Relaxed structures: ZrTiO4

In ZrTiO4, a fraction x of the Ti atoms was replaced by Hf. Every composition used one cell of 12 atoms with 2 of these sites, and the atoms and the lattice relaxed.

Zr2HfTiO8 (Immm), relaxed in PBEsol (VASP):
{"group": "Immm", "cell": {"a": 6.319, "b": 6.752, "c": 6.771}, "sites": [["Hf", "2d", 0, 0.5, 0], ["O", "4g", 0, 0.1978, 0], ["O", "4h", 0, 0.297, 0.5], ["O", "8m", 0.238, 0, 0.3108], ["Ti", "2c", 0, 0, 0.5], ["Zr", "4e", 0.2498, 0.5, 0.5]]}
